Relaxed structures: Zn4InPbSi2As8

A uniaxial stress strained Zn4InPbSi2As8 along [010]. Positive strain is tensile. Indices refer to the conventional cell of the ordered crystal (Amm2). On the tetragonal axes of the simpler crystal in which Pb and In aren't told apart, [010] is of the type <110>. The atoms and the rest of the lattice relaxed, so that the only stress is the imposed one.

Zn4InPbSi2As8 (Amm2), relaxed in GAM (VASP):
{"group": "Amm2", "cell": {"a": 8.296, "b": 8.318, "c": 11.791}, "sites": [["As", "4c", 0.227, 0, 0.3739], ["As", "4c", 0.282, 0, 0.8693], ["As", "4d", 0, 0.2186, 0.6299], ["As", "4e", 0.5, 0.227, 0.1258], ["In", "2b", 0.5, 0, 0.4999], ["Pb", "2a", 0, 0, 0.9995], ["Si", "2a", 0, 0, 0.4973], ["Si", "2b", 0.5, 0, 0.0029], ["Zn", "8f", 0.2531, 0.2453, 0.2506]]}

Zn4InPbSi2As8 (Amm2), -1% uniaxial strain along [010], relaxed in r2SCAN (VASP):
{"group": "Amm2", "cell": {"a": 8.119, "b": 8.056, "c": 11.463}, "sites": [["As", "4c", 0.2304, 0, 0.3717], ["As", "4c", 0.2775, 0, 0.8673], ["As", "4d", 0, 0.2223, 0.6332], ["As", "4e", 0.5, 0.2306, 0.1291], ["In", "2b", 0.5, 0, 0.4995], ["Pb", "2a", 0, 0, 0.9998], ["Si", "2a", 0, 0, 0.4968], ["Si", "2b", 0.5, 0, 0.0029], ["Zn", "8f", 0.2525, 0.2462, 0.2495]]}

Zn4InPbSi2As8 (Amm2), -1% uniaxial strain along [010], relaxed in PBEsol (VASP):
{"group": "Amm2", "cell": {"a": 8.109, "b": 8.039, "c": 11.414}, "sites": [["As", "4c", 0.2313, 0, 0.3709], ["As", "4c", 0.2772, 0, 0.8662], ["As", "4d", 0, 0.2225, 0.6346], ["As", "4e", 0.5, 0.2315, 0.1302], ["In", "2b", 0.5, 0, 0.4996], ["Pb", "2a", 0, 0, 0.9999], ["Si", "2a", 0, 0, 0.4968], ["Si", "2b", 0.5, 0, 0.0029], ["Zn", "8f", 0.2524, 0.2463, 0.2493]]}

Zn4InPbSi2As8 (Amm2), -1% uniaxial strain along [010], relaxed in GAM (VASP):
{"group": "Amm2", "cell": {"a": 8.313, "b": 8.234, "c": 11.843}, "sites": [["As", "4c", 0.2272, 0, 0.3747], ["As", "4c", 0.2816, 0, 0.8704], ["As", "4d", 0, 0.2183, 0.6305], ["As", "4e", 0.5, 0.2272, 0.1264], ["In", "2b", 0.5, 0, 0.4999], ["Pb", "2a", 0, 0, 0.9998], ["Si", "2a", 0, 0, 0.497], ["Si", "2b", 0.5, 0, 0.0028], ["Zn", "8f", 0.2531, 0.2452, 0.2492]]}

Zn4InPbSi2As8 (Amm2), +1% uniaxial strain along [010], relaxed in r2SCAN (VASP):
{"group": "Amm2", "cell": {"a": 8.11, "b": 8.219, "c": 11.321}, "sites": [["As", "4c", 0.2304, 0, 0.3705], ["As", "4c", 0.2777, 0, 0.8653], ["As", "4d", 0, 0.2229, 0.6329], ["As", "4e", 0.5, 0.2302, 0.1281], ["In", "2b", 0.5, 0, 0.5005], ["Pb", "2a", 0, 0, 0.0002], ["Si", "2a", 0, 0, 0.4976], ["Si", "2b", 0.5, 0, 0.0031], ["Zn", "8f", 0.2528, 0.246, 0.2512]]}

Zn4InPbSi2As8 (Amm2), +1% uniaxial strain along [010], relaxed in PBEsol (VASP):
{"group": "Amm2", "cell": {"a": 8.097, "b": 8.202, "c": 11.266}, "sites": [["As", "4c", 0.2311, 0, 0.3692], ["As", "4c", 0.2774, 0, 0.8645], ["As", "4d", 0, 0.223, 0.634], ["As", "4e", 0.5, 0.2314, 0.1291], ["In", "2b", 0.5, 0, 0.5002], ["Pb", "2a", 0, 0, 0.0004], ["Si", "2a", 0, 0, 0.4975], ["Si", "2b", 0.5, 0, 0.0034], ["Zn", "8f", 0.2526, 0.2466, 0.2512]]}

Zn4InPbSi2As8 (Amm2), +1% uniaxial strain along [010], relaxed in GAM (VASP):
{"group": "Amm2", "cell": {"a": 8.282, "b": 8.401, "c": 11.739}, "sites": [["As", "4c", 0.2268, 0, 0.3731], ["As", "4c", 0.2819, 0, 0.8686], ["As", "4d", 0, 0.2185, 0.6296], ["As", "4e", 0.5, 0.2268, 0.1251], ["In", "2b", 0.5, 0, 0.5], ["Pb", "2a", 0, 0, 0.9999], ["Si", "2a", 0, 0, 0.4975], ["Si", "2b", 0.5, 0, 0.0029], ["Zn", "8f", 0.2532, 0.2455, 0.2517]]}

Zn4InPbSi2As8 (Amm2), +2% uniaxial strain along [010], relaxed in r2SCAN (VASP):
{"group": "Amm2", "cell": {"a": 8.112, "b": 8.3, "c": 11.249}, "sites": [["As", "4c", 0.2303, 0, 0.3697], ["As", "4c", 0.2777, 0, 0.8648], ["As", "4d", 0, 0.2228, 0.6328], ["As", "4e", 0.5, 0.2301, 0.1277], ["In", "2b", 0.5, 0, 0.5008], ["Pb", "2a", 0, 0, 0.0007], ["Si", "2a", 0, 0, 0.4978], ["Si", "2b", 0.5, 0, 0.0034], ["Zn", "8f", 0.2529, 0.2462, 0.2519]]}

Zn4InPbSi2As8 (Amm2), +2% uniaxial strain along [010], relaxed in PBEsol (VASP):
{"group": "Amm2", "cell": {"a": 8.097, "b": 8.283, "c": 11.197}, "sites": [["As", "4c", 0.2311, 0, 0.3687], ["As", "4c", 0.2774, 0, 0.8636], ["As", "4d", 0, 0.2231, 0.6339], ["As", "4e", 0.5, 0.2312, 0.1286], ["In", "2b", 0.5, 0, 0.5008], ["Pb", "2a", 0, 0, 0.0007], ["Si", "2a", 0, 0, 0.4979], ["Si", "2b", 0.5, 0, 0.0035], ["Zn", "8f", 0.2527, 0.2466, 0.2519]]}

Zn4InPbSi2As8 (Amm2), +2% uniaxial strain along [010], relaxed in GAM (VASP):
{"group": "Amm2", "cell": {"a": 8.278, "b": 8.484, "c": 11.682}, "sites": [["As", "4c", 0.2267, 0, 0.3725], ["As", "4c", 0.282, 0, 0.8679], ["As", "4d", 0, 0.2184, 0.6294], ["As", "4e", 0.5, 0.2266, 0.1246], ["In", "2b", 0.5, 0, 0.5], ["Pb", "2a", 0, 0, 0.0001], ["Si", "2a", 0, 0, 0.4978], ["Si", "2b", 0.5, 0, 0.003], ["Zn", "8f", 0.2532, 0.2455, 0.2525]]}

Zn4InPbSi2As8 (Amm2), +2% uniaxial strain along [010], other dimensions held, relaxed in r2SCAN (VASP):
{"group": "Amm2", "cell": {"a": 8.112, "b": 8.3, "c": 11.393}, "sites": [["As", "4c", 0.2303, 0, 0.3698], ["As", "4c", 0.2778, 0, 0.8655], ["As", "4d", 0, 0.2225, 0.6322], ["As", "4e", 0.5, 0.2304, 0.1273], ["In", "2b", 0.5, 0, 0.5004], ["Pb", "2a", 0, 0, 0.0008], ["Si", "2a", 0, 0, 0.4975], ["Si", "2b", 0.5, 0, 0.0035], ["Zn", "8f", 0.2531, 0.2465, 0.2521]]}

Zn4InPbSi2As8 (Amm2), +2% uniaxial strain along [010], other dimensions held, relaxed in PBEsol (VASP):
{"group": "Amm2", "cell": {"a": 8.102, "b": 8.283, "c": 11.338}, "sites": [["As", "4c", 0.2311, 0, 0.3689], ["As", "4c", 0.2775, 0, 0.8643], ["As", "4d", 0, 0.2229, 0.6334], ["As", "4e", 0.5, 0.2313, 0.1283], ["In", "2b", 0.5, 0, 0.5005], ["Pb", "2a", 0, 0, 0.0007], ["Si", "2a", 0, 0, 0.4977], ["Si", "2b", 0.5, 0, 0.0035], ["Zn", "8f", 0.2527, 0.2466, 0.2519]]}

Zn4InPbSi2As8 (Amm2), +2% uniaxial strain along [010], other dimensions held, relaxed in GAM (VASP):
{"group": "Amm2", "cell": {"a": 8.296, "b": 8.484, "c": 11.793}, "sites": [["As", "4c", 0.2267, 0, 0.373], ["As", "4c", 0.2822, 0, 0.8684], ["As", "4d", 0, 0.2183, 0.6289], ["As", "4e", 0.5, 0.2264, 0.1245], ["In", "2b", 0.5, 0, 0.5001], ["Pb", "2a", 0, 0, 0.9998], ["Si", "2a", 0, 0, 0.4976], ["Si", "2b", 0.5, 0, 0.0029], ["Zn", "8f", 0.2533, 0.2452, 0.2525]]}
